Relaxed structures: MgZnS2

Films of MgZnS2 with (11-20) faces were cut to different thicknesses. Each has the bulk's composition, and bare surfaces. The in-plane lattice was held at the bulk's, and all atoms relaxed.

The (11-20) surface of MgZnS2 (P3m1), 3.9 Å film, relaxed in HSE06 (VASP):
8
Lattice="6.3893 0 0 0 6.7971 0 0 0 14.9462" pbc="T T F"
S 5.434 1.075 6.325
S 2.356 3.446 6.43
Zn 3.347 1.507 7.093
Mg 0.108 3.035 7.072
Zn 3.347 4.906 7.853
Mg 0.108 6.434 7.874
S 2.356 0.047 8.516
S 5.434 4.473 8.621

The (11-20) surface of MgZnS2 (P3m1), 3.9 Å film, relaxed in PBEsol (VASP):
8
Lattice="6.3635 0 0 0 6.7405 0 0 0 14.9462" pbc="T T F"
S 5.394 1.061 6.296
S 2.358 3.425 6.431
Zn 3.34 1.5 7.099
Mg 0.108 3.002 7.093
Zn 3.34 4.87 7.847
Mg 0.108 6.372 7.853
S 2.358 0.054 8.515
S 5.394 4.431 8.65

The (11-20) surface of MgZnS2 (P3m1), 3.9 Å film, relaxed in r2SCAN (VASP):
8
Lattice="6.3775 0 0 0 6.7651 0 0 0 14.9462" pbc="T T F"
S 5.417 1.061 6.317
S 2.358 3.438 6.44
Zn 3.344 1.503 7.084
Mg 0.107 3.018 7.071
Zn 3.344 4.886 7.862
Mg 0.107 6.4 7.875
S 2.358 0.056 8.506
S 5.417 4.444 8.629

The (11-20) surface of MgZnS2 (P3m1), 5.8 Å film, relaxed in HSE06 (VASP):
12
Lattice="6.3893 0 0 0 6.7971 0 0 0 16.8924" pbc="T T F"
S 5.516 1.005 6.349
S 2.441 3.486 6.433
Mg 0.115 3.116 6.716
Zn 3.381 1.475 6.88
S 2.379 0.037 8.446
Zn 3.087 4.52 8.446
S 5.5 4.471 8.446
Mg 6.255 6.794 8.446
Zn 3.381 1.475 10.013
Mg 0.115 3.116 10.176
S 5.516 1.005 10.543
S 2.441 3.486 10.459

The (11-20) surface of MgZnS2 (P3m1), 5.8 Å film, relaxed in PBEsol (VASP):
12
Lattice="6.3635 0 0 0 6.7405 0 0 0 16.8924" pbc="T T F"
S 5.476 0.977 6.336
S 2.45 3.469 6.442
Mg 0.117 3.083 6.723
Zn 3.382 1.481 6.928
S 2.372 0.032 8.446
Mg 6.218 0.001 8.446
S 5.454 4.429 8.446
Zn 3.069 4.48 8.446
Zn 3.382 1.481 9.965
Mg 0.117 3.083 10.17
S 2.45 3.469 10.451
S 5.476 0.977 10.556

The (11-20) surface of MgZnS2 (P3m1), 5.8 Å film, relaxed in r2SCAN (VASP):
12
Lattice="6.3775 0 0 0 6.7651 0 0 0 16.8924" pbc="T T F"
S 5.497 0.994 6.35
S 2.443 3.471 6.442
Mg 0.112 3.106 6.709
Zn 3.384 1.476 6.911
S 2.376 0.031 8.446
S 5.481 4.446 8.446
Zn 3.081 4.496 8.446
Mg 6.244 6.759 8.446
Zn 3.384 1.476 9.981
Mg 0.112 3.106 10.183
S 5.497 0.994 10.542
S 2.443 3.471 10.451

The (11-20) surface of MgZnS2 (P3m1), 7.8 Å film, relaxed in HSE06 (VASP):
16
Lattice="6.3893 0 0 0 6.7971 0 0 0 18.8386" pbc="T T F"
S 5.516 1.036 6.288
S 2.455 3.464 6.429
Mg 0.145 3.099 6.804
Zn 3.413 1.479 6.963
Mg 6.304 6.781 8.299
Zn 3.136 4.547 8.358
S 2.397 0.028 8.469
S 5.515 4.491 8.477
S 5.515 1.092 10.361
S 2.397 3.426 10.369
Zn 3.136 1.148 10.481
Mg 6.304 3.382 10.54
Zn 3.413 4.877 11.875
Mg 0.145 6.497 12.034
S 2.455 0.065 12.409
S 5.516 4.434 12.55

The (11-20) surface of MgZnS2 (P3m1), 7.8 Å film, relaxed in PBEsol (VASP):
16
Lattice="6.3635 0 0 0 6.7405 0 0 0 18.8386" pbc="T T F"
S 5.475 1.015 6.271
S 2.465 3.448 6.457
Mg 0.149 3.063 6.831
Zn 3.415 1.482 7.006
Mg 6.274 6.725 8.289
Zn 3.12 4.505 8.387
S 2.393 0.025 8.472
S 5.473 4.45 8.495
S 5.473 1.08 10.343
S 2.393 3.396 10.367
Zn 3.12 1.135 10.452
Mg 6.274 3.355 10.549
Zn 3.415 4.853 11.833
Mg 0.149 6.433 12.008
S 2.465 0.078 12.381
S 5.475 4.385 12.568

The (11-20) surface of MgZnS2 (P3m1), 7.8 Å film, relaxed in r2SCAN (VASP):
16
Lattice="6.3775 0 0 0 6.7651 0 0 0 18.8386" pbc="T T F"
S 5.495 1.029 6.289
S 2.459 3.448 6.452
Mg 0.14 3.093 6.797
Zn 3.411 1.472 6.986
Mg 6.294 6.752 8.299
Zn 3.134 4.52 8.378
S 2.396 0.021 8.469
S 5.499 4.47 8.481
S 5.499 1.087 10.358
S 2.396 3.403 10.37
Zn 3.134 1.137 10.46
Mg 6.294 3.369 10.539
Zn 3.411 4.855 11.853
Mg 0.14 6.476 12.042
S 2.459 0.066 12.387
S 5.495 4.412 12.55

The (11-20) surface of MgZnS2 (P3m1), 9.7 Å film, relaxed in HSE06 (VASP):
20
Lattice="6.3893 0 0 0 6.7971 0 0 0 20.7848" pbc="T T F"
S 5.534 1.022 6.297
S 2.473 3.462 6.444
Mg 0.154 3.102 6.74
Zn 3.43 1.475 6.953
Mg 6.314 0.001 8.338
Zn 3.143 4.533 8.397
S 5.52 4.508 8.392
S 2.407 0.016 8.452
Zn 3.162 1.146 10.392
S 5.53 1.107 10.392
S 2.418 3.42 10.392
Mg 6.336 3.405 10.392
S 2.407 0.016 12.333
Mg 6.314 0.001 12.447
Zn 3.143 4.533 12.387
S 5.52 4.508 12.392
Zn 3.43 1.475 13.832
Mg 0.154 3.102 14.045
S 2.473 3.462 14.341
S 5.534 1.022 14.487

The (11-20) surface of MgZnS2 (P3m1), 9.7 Å film, relaxed in PBEsol (VASP):
20
Lattice="6.3635 0 0 0 6.7405 0 0 0 20.7848" pbc="T T F"
S 5.494 0.994 6.288
S 2.482 3.442 6.473
Mg 0.156 3.066 6.756
Zn 3.432 1.475 7.003
Mg 6.286 0.006 8.341
Zn 3.128 4.495 8.42
S 5.477 4.469 8.398
S 2.406 0.015 8.471
Zn 3.149 1.141 10.392
S 5.491 1.096 10.392
S 2.419 3.394 10.392
Mg 6.312 3.383 10.392
S 2.406 0.015 12.314
Mg 6.286 0.006 12.443
Zn 3.128 4.495 12.365
S 5.477 4.469 12.387
Zn 3.432 1.475 13.782
Mg 0.156 3.066 14.028
S 2.482 3.442 14.312
S 5.494 0.994 14.497

The (11-20) surface of MgZnS2 (P3m1), 9.7 Å film, relaxed in r2SCAN (VASP):
20
Lattice="6.3775 0 0 0 6.7651 0 0 0 20.7848" pbc="T T F"
S 5.516 1.011 6.295
S 2.474 3.446 6.459
Mg 0.149 3.094 6.731
Zn 3.432 1.471 6.97
Mg 6.304 0.002 8.339
Zn 3.138 4.509 8.406
S 5.502 4.484 8.394
S 2.408 0.015 8.458
Zn 3.154 1.144 10.392
S 5.512 1.098 10.392
S 2.418 3.406 10.392
Mg 6.325 3.389 10.392
S 2.408 0.015 12.327
Mg 6.304 0.002 12.446
Zn 3.138 4.509 12.379
S 5.502 4.484 12.391
Zn 3.432 1.471 13.815
Mg 0.149 3.094 14.054
S 2.474 3.446 14.326
S 5.516 1.011 14.489
